Relaxed structures: Si2GeC

In Si2GeC, one C atom in 8 was replaced by B, N or As. All runs used one cell of 32 atoms, in which the atoms and the lattice relaxed.

B substituting for C in Si2GeC (P63mc), 1 in 8, relaxed in PBE:
{"group": "P3m1", "cell": {"a": 6.943, "c": 11.951}, "sites": [["B", "1a", 0, 0, 0.7487], ["C", "1b", "1/3", "2/3", 0.2499], ["C", "3d", 0.0041, 0.502, 0.7505], ["C", "3d", 0.3342, 0.1671, 0.2518], ["Ge", "1c", "2/3", "1/3", 0.0036], ["Ge", "1c", "2/3", "1/3", 0.5058], ["Ge", "3d", 0.167, 0.334, 0.0074], ["Ge", "3d", 0.1689, 0.3379, 0.5054], ["Si", "1a", 0, 0, 0.9159], ["Si", "1b", "1/3", "2/3", 0.4092], ["Si", "1c", "2/3", "1/3", 0.206], ["Si", "1c", "2/3", "1/3", 0.7073], ["Si", "3d", 0.0023, 0.5011, 0.9117], ["Si", "3d", 0.1677, 0.3353, 0.2066], ["Si", "3d", 0.1684, 0.3368, 0.707], ["Si", "3d", 0.3321, 0.166, 0.4134]]}

N substituting for C in Si2GeC (P63mc), 1 in 8, relaxed in PBE:
{"group": "P3m1", "cell": {"a": 6.989, "c": 11.806}, "sites": [["C", "1b", "1/3", "2/3", 0.2483], ["C", "3d", 0.0045, 0.5023, 0.7522], ["C", "3d", 0.333, 0.1665, 0.2519], ["Ge", "1c", "2/3", "1/3", 0.0038], ["Ge", "1c", "2/3", "1/3", 0.5058], ["Ge", "3d", 0.1633, 0.3266, 0.0033], ["Ge", "3d", 0.1678, 0.3356, 0.5057], ["N", "1a", 0, 0, 0.7493], ["Si", "1a", 0, 0, 0.9043], ["Si", "1b", "1/3", "2/3", 0.4112], ["Si", "1c", "2/3", "1/3", 0.2069], ["Si", "1c", "2/3", "1/3", 0.7081], ["Si", "3d", 0.0028, 0.5014, 0.9147], ["Si", "3d", 0.1659, 0.3317, 0.2062], ["Si", "3d", 0.1734, 0.3469, 0.7079], ["Si", "3d", 0.3328, 0.1664, 0.415]]}

As substituting for C in Si2GeC (P63mc), 1 in 8, relaxed in PBE:
{"group": "P3m1", "cell": {"a": 7.135, "c": 11.892}, "sites": [["As", "1a", 0, 0, 0.7494], ["C", "1b", "1/3", "2/3", 0.2503], ["C", "3d", 0.0149, 0.5074, 0.7501], ["C", "3d", 0.3367, 0.1684, 0.2524], ["Ge", "1c", "2/3", "1/3", 0.5079], ["Ge", "1c", "2/3", "1/3", 0.997], ["Ge", "3d", 0.1687, 0.3375, 0.4987], ["Ge", "3d", 0.1736, 0.3473, 0.0084], ["Si", "1a", 0, 0, 0.9468], ["Si", "1b", "1/3", "2/3", 0.409], ["Si", "1c", "2/3", "1/3", 0.2045], ["Si", "1c", "2/3", "1/3", 0.7117], ["Si", "3d", 0.0027, 0.5014, 0.9124], ["Si", "3d", 0.1698, 0.3396, 0.2086], ["Si", "3d", 0.1942, 0.3885, 0.6978], ["Si", "3d", 0.3377, 0.1689, 0.4154]]}
